Relaxed structures: TaRh3

In TaRh3, one Ta atom in 8 was replaced by Cr or Y. All runs used one cell of 32 atoms, in which the atoms and the lattice relaxed.

Cr substituting for Ta in TaRh3 (Pm-3m), 1 in 8, spin-polarized, relaxed in PBEsol:
{"group": "Pm-3m", "cell": {"a": 7.666}, "sites": [["Cr", "1a", 0, 0, 0], ["Rh", "12i", 0, 0.246, 0.246], ["Rh", "12j", 0.2493, 0.2493, 0.5], ["Ta", "1b", 0.5, 0.5, 0.5], ["Ta", "3c", 0, 0.5, 0.5], ["Ta", "3d", 0, 0, 0.5]]}

Cr substituting for Ta in TaRh3 (Pm-3m), 1 in 8, spin-polarized, relaxed in HSE06 (doubtful):
{"group": "Pm-3m", "cell": {"a": 7.685}, "sites": [["Cr", "1a", 0, 0, 0], ["Rh", "12i", 0, 0.2503, 0.2503], ["Rh", "12j", 0.25, 0.25, 0.5], ["Ta", "1b", 0.5, 0.5, 0.5], ["Ta", "3c", 0, 0.5, 0.5], ["Ta", "3d", 0, 0, 0.5]]}

Cr substituting for Ta in TaRh3 (Pm-3m), 1 in 8, spin-polarized, relaxed in HISS (doubtful):
{"group": "Pm-3m", "cell": {"a": 7.665}, "sites": [["Cr", "1a", 0, 0, 0], ["Rh", "12i", 0, 0.2509, 0.2509], ["Rh", "12j", 0.2501, 0.2501, 0.5], ["Ta", "1b", 0.5, 0.5, 0.5], ["Ta", "3c", 0, 0.5, 0.5], ["Ta", "3d", 0, 0, 0.5]]}

Y substituting for Ta in TaRh3 (Pm-3m), 1 in 8, relaxed in PBEsol:
{"group": "Pm-3m", "cell": {"a": 7.725}, "sites": [["Rh", "12i", 0, 0.2565, 0.2565], ["Rh", "12j", 0.2513, 0.2513, 0.5], ["Ta", "1b", 0.5, 0.5, 0.5], ["Ta", "3c", 0, 0.5, 0.5], ["Ta", "3d", 0, 0, 0.5], ["Y", "1a", 0, 0, 0]]}

Y substituting for Ta in TaRh3 (Pm-3m), 1 in 8, relaxed in HSE06:
{"group": "Pm-3m", "cell": {"a": 7.731}, "sites": [["Rh", "12i", 0, 0.2568, 0.2568], ["Rh", "12j", 0.2513, 0.2513, 0.5], ["Ta", "1b", 0.5, 0.5, 0.5], ["Ta", "3c", 0, 0.5, 0.5], ["Ta", "3d", 0, 0, 0.5], ["Y", "1a", 0, 0, 0]]}

Y substituting for Ta in TaRh3 (Pm-3m), 1 in 8, relaxed in HISS:
{"group": "Pm-3m", "cell": {"a": 7.708}, "sites": [["Rh", "12i", 0, 0.2568, 0.2568], ["Rh", "12j", 0.2513, 0.2513, 0.5], ["Ta", "1b", 0.5, 0.5, 0.5], ["Ta", "3c", 0, 0.5, 0.5], ["Ta", "3d", 0, 0, 0.5], ["Y", "1a", 0, 0, 0]]}
